Relaxed structures: InN

Films of InN with (110) faces were cut to different thicknesses. Each has the bulk's composition, and bare surfaces. The in-plane lattice was held at the bulk's, and all atoms relaxed.

The (110) surface of InN (Fm-3m), 11.5 Å film, relaxed in PBEsol (Quantum ESPRESSO):
14
Lattice="3.2902 0 0 0 4.6531 0 0 0 22.8438" pbc="T T F"
In 1.645 2.327 6.52
N 1.645 0 6.611
In 0 0 8.067
N 0 2.327 8.094
N 1.645 0 9.794
In 1.645 2.327 9.789
In 0 0 11.422
N 0 2.327 11.422
N 1.645 0 13.05
In 1.645 2.327 13.055
N 0 2.327 14.75
In 0 0 14.777
N 1.645 0 16.233
In 1.645 2.327 16.324
